Relaxed structures: WCrO6

In WCrO6, every W atom was replaced by Mo or Te. Each began in the structure of WCrO6, and the atoms and the lattice relaxed within its symmetry.

TeCrO6 (Amm2), held on the lattice of WCrO6, relaxed in rev-vdW-DF2 (VASP):
{"group": "Amm2", "cell": {"a": 7.128, "b": 5.49, "c": 5.552}, "sites": [["Cr", "2b", 0.5, 0, 0.4771], ["O", "4c", 0.269, 0, 0.3517], ["O", "4d", 0, 0.2458, 0.6297], ["O", "4e", 0.5, 0.2306, 0.6506], ["Te", "2a", 0, 0, 0.3762]]}
